Relaxed structures: MnRu2Bi

In MnRu2Bi, a fraction x of the Ru atoms was replaced by Co. Every composition used one cell of 12 atoms with 6 of these sites, and the atoms and the lattice relaxed.

MnRu2Bi (Immm), spin-polarized, relaxed in r2SCAN:
{"group": "Immm", "cell": {"a": 4.478, "b": 4.478, "c": 6.333}, "sites": [["Bi", "2c", 0, 0, 0.5], ["Mn", "2a", 0, 0, 0], ["Ru", "4j", 0, 0.5, 0.2501]]}

MnRu2Bi (Immm), spin-polarized, relaxed in PBEsol:
{"group": "Immm", "cell": {"a": 4.443, "b": 4.444, "c": 6.284}, "sites": [["Bi", "2c", 0, 0, 0.5], ["Mn", "2a", 0, 0, 0], ["Ru", "4j", 0, 0.5, 0.25]]}

MnRu2Bi (Immm), spin-polarized, relaxed in HSE06:
{"group": "Immm", "cell": {"a": 4.471, "b": 4.473, "c": 6.323}, "sites": [["Bi", "2c", 0, 0, 0.5], ["Mn", "2a", 0, 0, 0], ["Ru", "4j", 0, 0.5, 0.25]]}

MnRu2Bi (Immm), spin-polarized, relaxed in HSE12s:
{"group": "Immm", "cell": {"a": 4.472, "b": 4.473, "c": 6.323}, "sites": [["Bi", "2c", 0, 0, 0.5], ["Mn", "2a", 0, 0, 0], ["Ru", "4j", 0, 0.5, 0.2499]]}

Mn3CoRu5Bi3 (Imm2), spin-polarized, relaxed in PBEsol:
{"group": "Imm2", "cell": {"a": 4.421, "b": 13.257, "c": 6.256}, "sites": [["Bi", "2a", 0, 0, 0.5088], ["Bi", "4d", 0, 0.3372, 0.4953], ["Co", "2b", 0, 0.5, 0.2478], ["Mn", "2a", 0, 0, 0.9952], ["Mn", "4d", 0, 0.3348, 0.0024], ["Ru", "2b", 0, 0.5, 0.756], ["Ru", "4d", 0, 0.1659, 0.2512], ["Ru", "4d", 0, 0.1696, 0.7471]]}

Mn3CoRu5Bi3 (Imm2), spin-polarized, relaxed in HSE06:
{"group": "Imm2", "cell": {"a": 4.46, "b": 13.4, "c": 6.317}, "sites": [["Bi", "2a", 0, 0, 0.5002], ["Bi", "4d", 0, 0.3335, 0.5001], ["Co", "2b", 0, 0.5, 0.7499], ["Mn", "2a", 0, 0, 0.0056], ["Mn", "4d", 0, 0.335, 0.9969], ["Ru", "2b", 0, 0.5, 0.2501], ["Ru", "4d", 0, 0.1659, 0.7498], ["Ru", "4d", 0, 0.166, 0.2503]]}

Mn3Co4Ru2Bi3 (Imm2), spin-polarized, relaxed in PBEsol:
{"group": "Imm2", "cell": {"a": 4.346, "b": 13.053, "c": 6.158}, "sites": [["Bi", "2a", 0, 0, 0.4912], ["Bi", "4d", 0, 0.3375, 0.5047], ["Co", "2b", 0, 0.5, 0.246], ["Co", "2b", 0, 0.5, 0.7529], ["Co", "4d", 0, 0.1681, 0.2514], ["Mn", "2a", 0, 0, 0.0059], ["Mn", "4d", 0, 0.3351, 0.9971], ["Ru", "4d", 0, 0.1668, 0.7488]]}

Mn3Co4Ru2Bi3 (Imm2), spin-polarized, relaxed in HSE06:
{"group": "Imm2", "cell": {"a": 4.488, "b": 13.474, "c": 6.312}, "sites": [["Bi", "2a", 0, 0, 0.4999], ["Bi", "4d", 0, 0.3333, 0.4995], ["Co", "2b", 0, 0.5, 0.2495], ["Co", "2b", 0, 0.5, 0.7504], ["Co", "4d", 0, 0.1678, 0.7515], ["Mn", "2a", 0, 0, 0.998], ["Mn", "4d", 0, 0.3349, 0.0012], ["Ru", "4d", 0, 0.1669, 0.2489]]}

Mn3Co4Ru2Bi3 (Imm2), spin-polarized, relaxed in HSE12s (doubtful):
{"group": "Imm2", "cell": {"a": 4.559, "b": 13.67, "c": 6.462}, "sites": [["Bi", "2a", 0, 0, 0.4973], ["Bi", "4d", 0, 0.3307, 0.5026], ["Co", "2b", 0, 0.5, 0.2521], ["Co", "2b", 0, 0.5, 0.7483], ["Co", "4d", 0, 0.1665, 0.7506], ["Mn", "2a", 0, 0, 0.008], ["Mn", "4d", 0, 0.3293, 0.9956], ["Ru", "4d", 0, 0.1665, 0.2484]]}

Mn3Co5RuBi3 (Imm2), spin-polarized, relaxed in PBEsol:
{"group": "Imm2", "cell": {"a": 4.318, "b": 12.976, "c": 6.122}, "sites": [["Bi", "2b", 0, 0.5, 0.5089], ["Bi", "4d", 0, 0.1705, 0.4958], ["Co", "2a", 0, 0, 0.2534], ["Co", "4d", 0, 0.3332, 0.7515], ["Co", "4d", 0, 0.3349, 0.248], ["Mn", "2b", 0, 0.5, 0.9943], ["Mn", "4d", 0, 0.1684, 0.0027], ["Ru", "2a", 0, 0, 0.7474]]}

Mn3Co5RuBi3 (Imm2), spin-polarized, relaxed in HSE06:
{"group": "Imm2", "cell": {"a": 4.475, "b": 13.422, "c": 6.317}, "sites": [["Bi", "2a", 0, 0, 0.5001], ["Bi", "4d", 0, 0.3329, 0.5007], ["Co", "2b", 0, 0.5, 0.7511], ["Co", "4d", 0, 0.166, 0.7493], ["Co", "4d", 0, 0.1663, 0.2501], ["Mn", "2a", 0, 0, 0.0082], ["Mn", "4d", 0, 0.3336, 0.9957], ["Ru", "2b", 0, 0.5, 0.249]]}

MnCo2Bi (Immm), spin-polarized, relaxed in r2SCAN:
{"group": "Immm", "cell": {"a": 4.329, "b": 4.334, "c": 6.125}, "sites": [["Bi", "2c", 0, 0, 0.5], ["Co", "4j", 0, 0.5, 0.2501], ["Mn", "2a", 0, 0, 0]]}

MnCo2Bi (Immm), spin-polarized, relaxed in PBEsol:
{"group": "Immm", "cell": {"a": 4.297, "b": 4.301, "c": 6.077}, "sites": [["Bi", "2c", 0, 0, 0.5], ["Co", "4j", 0, 0.5, 0.2501], ["Mn", "2a", 0, 0, 0]]}

MnCo2Bi (Immm), spin-polarized, relaxed in HSE06:
{"group": "Immm", "cell": {"a": 4.402, "b": 4.407, "c": 6.227}, "sites": [["Bi", "2c", 0, 0, 0.5], ["Co", "4j", 0, 0.5, 0.2499], ["Mn", "2a", 0, 0, 0]]}
